Orthorhombic Fe2OSe from first principles

Fe2OSe was modelled from Fe2SSe (P4mm; itself made from FeSe by substitution) by replacing S by O.

Method
Our DFT code relaxed the cell in PBEsol, with our DFT code's soft PAW datasets, plane waves to 420 eV, Gaussian smearing of 0.1 eV. That geometry also served for optB86b-vdW+U (VASP; U = 4.3 eV on Fe d) and r2SCAN (our DFT code). A copy was also relaxed with the machine-learned potential PET-OMat-S.

Computing times, on virtual CPUs of a shared Intel Xeon (Granite Rapids) server
Method | k-points | One run
PBEsol (our DFT code) | 7×11×7 | 2.8 min on 2 CPUs
optB86b-vdW+U (VASP) | 7×11×7 | not given
r2SCAN (our DFT code) | 7×11×7 | 3.2 min on 2 CPUs
HSE06 (our DFT code) | 4×6×4 | 3 min on 8 CPUs
PET-OMat-S | n/a | under 1 s on 1 CPU
One run is the wall time to compute the 8-atom cell from scratch, at fixed geometry with those k-points, plus any analysis of its bands, orbitals and charges, which differs between methods.

The relaxed crystal lies within 0.1 Å of the higher symmetry P4/mmm. In a test of crystals so near a higher symmetry, about one in twenty had stopped over 1 meV per atom short of its minimum. The density of states is a broadened average over interpolated bands, and can be 20% or more from the value at the Fermi level itself. Bulk Fe2OSe was computed with one antiparallel order, which can lower its symmetry. At its relaxed geometry under PBEsol, the parallel order ends about 40 meV per magnetic atom higher, and no other order was tried. The k-mesh alone can make changes of about 3% in the density of states, so its trend here is hardly resolved.

Structure
The crystal is orthorhombic (Cmmm). Its 8-atom cell in POSCAR format:
Fe2OSe
1.0
-5.4394 0 0
0 0 -3.5741
0 -5.4234 0
O Fe Se
2 4 2
Direct
0 0.875 0.5
0.5 0.875 0
0.75 0.875 0.75
0.25 0.875 0.75
0.25 0.875 0.25
0.75 0.875 0.25
0 0.375 0
0.5 0.375 0.5

Stability
At 0 K, PET-OMat-S finds no imaginary vibration in a supercell of 64 atoms.

Properties
Property | Method and value
Band gap (eV) | PBEsol gives 0.00, optB86b-vdW+U gives 0.79, r2SCAN gives 0.00
Formation energy (eV/atom) | PBEsol gives −0.489
Volume per atom (Å³) | PBEsol gives 13.18, PET-OMat-S gives 15.79
Bulk modulus (GPa) | PET-OMat-S gives 69
Density of states within 0.4 eV of E_F (states/eV per atom) | PBEsol gives 1.05, r2SCAN gives 0.36

It has no band gap in PBEsol, and the states at the Fermi level are mainly Fe d.